Trigonal Sn5GeSi3C3 from first principles

This crystal was derived from Ge2SiC (P3m1; itself made from Si by substitution) by replacing 83.3% of the Ge by Sn in an ordered pattern.

Method
The DFT code relaxed the cell in r2SCAN, with the DFT code's soft PAW datasets, plane waves to 500 eV, Gaussian smearing of 0.1 eV. A copy was also relaxed with the hybrid HSE06 and PBEsol.

Computing times, on virtual CPUs of a shared Intel Xeon server
Method | k-points | One run
r2SCAN | 5×6×6 | 3.6 min on 1 CPU
PBEsol | 5×6×6 | 2.2 min on 1 CPU
r2SCAN (second run) | 5×6×6 | 97 s on 1 CPU
HSE06 | 5×6×6 | 3 min on 8 CPUs
One run is the wall time to compute the 12-atom cell from scratch, at fixed geometry with those k-points, plus any analysis of its bands, orbitals and charges, which differs between methods.

The formation energy's elemental references include diamond-cubic C. The hardness isn't simulated, but is estimated as 0.151 times the shear modulus, by Teter's empirical rule. In tests on known covalent crystals, that was typically within 20% of the measured hardness, and at times 50% off. It leaves out the hardening of real samples by alloying, dopants and other defects. HSE06 tends to make a metal's bands too wide and its moments too large, so a GGA is often nearer to measurement.

Properties
Property | Method and value
Formation energy (eV/atom) | r2SCAN gives 0.724, HSE06 gives 0.776, PBEsol gives 0.715
Volume per atom (Å³) | r2SCAN gives 20.60, HSE06 gives 20.40, PBEsol gives 20.25
Bulk modulus (GPa) | PBEsol gives 80
Vickers hardness estimate (GPa) | PBEsol gives 5.5

It has no band gap in r2SCAN. It has none in HSE06 either.

Stability
At 0 K, r2SCAN finds no imaginary vibration at the zone centre. In r2SCAN it is unstable against its elements.

Structure
The crystal is trigonal, P31m (No. 157), with a = 6.634 Å, c = 6.486 Å. Its sites are C 3c (0, 0.6917, 0.440); Si 2b (1/3, 2/3, 0.937), 1a (0, 0, 0.903); Sn 3c (0, 0.6773, 0.100), 2b (1/3, 2/3, 0.536); Ge 1a (0, 0, 0.530).